Crystal record: Sr2CdI6 (C2/m)

This crystal was derived from Sr2MgI6 (C2/m) by replacing Mg by Cd.

r2SCAN+rVV10: meta-GGA DFT (our DFT code), gave the structure
HSE06: hybrid DFT (our DFT code), at the r2SCAN+rVV10 geometry
rVV10: plane-wave DFT (our DFT code), relaxed for itself

Computing times, on virtual CPUs of a shared AMD EPYC server
Method | k-points | One run
r2SCAN+rVV10 (our DFT code) | 8×8×3 | 1.9 min on 2 CPUs
r2SCAN+rVV10 (VASP) | 8×8×3 | not given
rVV10 (our DFT code) | 8×8×3 | 92 s on 2 CPUs
r2SCAN (our DFT code) | 8×8×3 | 83 s on 2 CPUs
DSH (VASP) | 4×4×2 | not given
HSE06 (our DFT code) | 8×8×3 | 52 s on 16 CPUs
One run is the wall time to compute the 9-atom cell from scratch, at fixed geometry with those k-points, plus any analysis of its bands, orbitals and charges, which differs between methods. One run of DSH (VASP) leaves out the run for its permittivity.

Spin-orbit coupling is left out of the properties listed below, though the crystal holds I. The formation energy's elemental references include the I2 molecule.

data_Sr2CdI6
_symmetry_space_group_name_H-M 'C2/m'
_symmetry_Int_Tables_number 12
_cell_length_a 16.138
_cell_length_b 4.546
_cell_length_c 10.635
_cell_angle_alpha 90
_cell_angle_beta 102.16
_cell_angle_gamma 90
loop_
_atom_site_label
_atom_site_fract_x
_atom_site_fract_y
_atom_site_fract_z
Cd1 0 0 0
Sr1 0.6667 0 0.3239
I1 0.0191 0 0.2868
I2 0.3141 0 0.3629
I3 0.6295 0 0.0108

At 0 K, r2SCAN+rVV10 finds no imaginary vibration at the zone centre.

Property | r2SCAN+rVV10 | HSE06 | rVV10
Band gap (eV) | 2.76 | 3.30 | 1.86
Formation energy (eV/atom) | −1.773 | n/a | −1.658
Volume per atom (Å³) | 42.38 | n/a | 42.29
Bulk modulus (GPa) | n/a | n/a | 15
Harmonic-mean electron mass (m_e) | 0.414 | 0.397 | 0.333
Harmonic-mean hole mass (m_e) | 0.76 | 0.74 | 0.60

In r2SCAN+rVV10 the gap is direct; the valence edge is mainly I p; the conduction edge is mainly Cd s and I p. The hybrid DSH in the program VASP disagrees on the band gap, giving 4.43 eV. Local-orbital optB88-vdW in the program SIESTA has no result, as its relaxation didn't settle in 14 steps.